Relaxed structures: VPtS2Se2

Sheets with different numbers of (100) layers were taken from layered VPtS2Se2, stacked as in the bulk. Indices refer to the conventional cell of the ordered crystal (C2/m). Each sheet stands free in vacuum, and its atoms and in-plane lattice relaxed.

VPtS2Se2 (C2/m), spin-polarized, relaxed in r2SCAN+D3(BJ):
{"group": "C2/m", "cell": {"a": 12.387, "b": 3.499, "c": 12.255, "beta": 119.13}, "sites": [["Pt", "4i", 0.2468, 0, 0.6324], ["S", "4i", 0.1172, 0.5, 0.9773], ["S", "4i", 0.141, 0, 0.2245], ["Se", "4i", 0.1187, 0, 0.7382], ["Se", "4i", 0.1257, 0.5, 0.4773], ["V", "4i", 0.2474, 0, 0.1013]]}

VPtS2Se2 (C2/m), spin-polarized, relaxed in rVV10:
{"group": "C2/m", "cell": {"a": 12.488, "b": 3.563, "c": 12.456, "beta": 119.33}, "sites": [["Pt", "4i", 0.2462, 0, 0.633], ["S", "4i", 0.117, 0.5, 0.9775], ["S", "4i", 0.1408, 0, 0.2223], ["Se", "4i", 0.1159, 0, 0.739], ["Se", "4i", 0.1235, 0.5, 0.4762], ["V", "4i", 0.2475, 0, 0.1002]]}

A sheet of VPtS2Se2 (C2/m), 1 layer, spin-polarized, relaxed in r2SCAN+D3(BJ):
12
Lattice="3.4413 0 0 0 12.1202 0 0 0 15.9195" pbc="T T F"
Se 0 8.231 6.46
S 1.721 11.166 6.505
Se 1.721 4.992 6.561
S 0 1.89 6.769
Pt 0 6.192 7.892
V 0 11.89 7.928
Pt 1.721 2.952 8.027
V 1.721 9.375 7.992
S 1.721 7.254 9.15
Se 0 4.152 9.358
S 0 10.099 9.415
Se 1.721 0.913 9.46

A sheet of VPtS2Se2 (C2/m), 1 layer, spin-polarized, relaxed in rVV10:
12
Lattice="3.4915 0 0 0 12.2985 0 0 0 15.9195" pbc="T T F"
Se 0 8.374 6.424
Se 1.746 5.06 6.527
S 1.746 11.33 6.492
S 0 1.893 6.761
Pt 0 6.293 7.885
V 0 12.052 7.928
Pt 1.746 2.985 8.035
V 1.746 9.525 7.992
S 1.746 7.386 9.158
Se 0 4.219 9.393
S 0 10.247 9.427
Se 1.746 0.905 9.496

A sheet of VPtS2Se2 (C2/m), 2 layers, spin-polarized, relaxed in r2SCAN+D3(BJ):
24
Lattice="3.4818 0 0 0 12.1598 0 0 0 21.3631" pbc="T T F"
Se 0 8.262 6.465
S 1.741 11.222 6.461
Se 1.741 5.053 6.603
S 0 1.929 6.775
Pt 0 6.237 7.929
V 1.741 9.429 7.941
V 0 11.93 7.892
Pt 1.741 2.978 8.034
S 1.741 7.312 9.138
Se 0 4.154 9.34
Se 1.741 0.9 9.386
S 0 10.147 9.352
Se 0 2.034 12.023
Se 1.741 5.288 11.977
S 0 8.2 12.012
S 1.741 11.036 12.225
Pt 1.741 3.21 13.329
V 1.741 8.919 13.422
Pt 0 12.111 13.434
V 0 6.418 13.471
S 0 4.259 14.589
Se 1.741 1.135 14.76
S 1.741 7.126 14.902
Se 0 10.085 14.898

A sheet of VPtS2Se2 (C2/m), 2 layers, spin-polarized, relaxed in rVV10:
24
Lattice="3.5325 0 0 0 12.3541 0 0 0 21.3631" pbc="T T F"
Se 0 8.41 6.405
S 1.766 11.391 6.423
Se 1.766 5.122 6.542
S 0 1.921 6.735
Pt 0 6.337 7.897
V 1.766 9.582 7.92
V 0 12.1 7.866
Pt 1.766 3.007 8.011
S 1.766 7.446 9.126
Se 0 4.215 9.349
S 0 10.303 9.344
Se 1.766 0.886 9.397
Se 0 2.072 12.014
Se 1.766 5.401 11.966
S 0 8.338 12.019
S 1.766 11.195 12.238
Pt 1.766 3.281 13.352
V 1.766 9.059 13.444
V 0 6.541 13.497
Pt 0 12.304 13.466
S 0 4.366 14.628
Se 1.766 1.165 14.821
S 1.766 7.25 14.94
Se 0 10.231 14.958
